Relaxed structures: SrSi2

Films of SrSi2 with (11-20) faces were cut to different thicknesses. Each has the bulk's composition, and bare surfaces. The in-plane lattice was held at the bulk's, and all atoms relaxed.

The (11-20) surface of SrSi2 (P-3m1), 4.0 Å film, relaxed in PBEsol (GPAW):
6
Lattice="5.036 0 0 0 6.8683 0 0 0 14.9827" pbc="T T F"
Si 2.509 1.149 6.468
Sr 0 3.434 6.475
Si 2.527 5.719 6.468
Sr 0 0 8.508
Si 2.527 2.285 8.514
Si 2.509 4.583 8.514

The (11-20) surface of SrSi2 (P-3m1), 5.9 Å film, relaxed in PBEsol (GPAW):
9
Lattice="5.036 0 0 0 6.8683 0 0 0 16.9654" pbc="T T F"
Sr 0 3.434 6.224
Si 2.518 1.194 6.362
Si 2.518 5.674 6.362
Sr 0 0 8.483
Si 2.518 2.234 8.483
Si 2.518 4.635 8.483
Si 2.518 1.194 10.604
Si 2.518 5.674 10.604
Sr 0 3.434 10.741

The (11-20) surface of SrSi2 (P-3m1), 7.9 Å film, relaxed in PBEsol (GPAW):
12
Lattice="5.036 0 0 0 6.8683 0 0 0 18.9481" pbc="T T F"
Si 2.518 1.19 6.325
Sr 0 3.434 6.272
Si 2.518 5.678 6.325
Sr 0 0 8.316
Si 2.518 2.241 8.424
Si 2.518 4.627 8.424
Si 2.518 1.193 10.524
Si 2.518 5.675 10.524
Sr 0 3.434 10.632
Si 2.518 2.244 12.623
Si 2.518 4.624 12.623
Sr 0 0 12.676

The (11-20) surface of SrSi2 (P-3m1), 9.9 Å film, relaxed in PBEsol (GPAW):
15
Lattice="5.036 0 0 0 6.8683 0 0 0 20.9308" pbc="T T F"
Si 2.529 1.187 6.345
Sr 0 3.434 6.258
Si 2.507 5.682 6.345
Sr 0 0 8.281
Si 2.326 2.254 8.443
Si 2.71 4.615 8.443
Si 2.904 1.142 10.465
Sr 0 3.434 10.465
Si 2.132 5.726 10.465
Si 2.326 2.254 12.487
Si 2.71 4.615 12.487
Sr 0 0 12.649
Si 2.529 1.187 14.586
Si 2.507 5.682 14.586
Sr 0 3.434 14.672
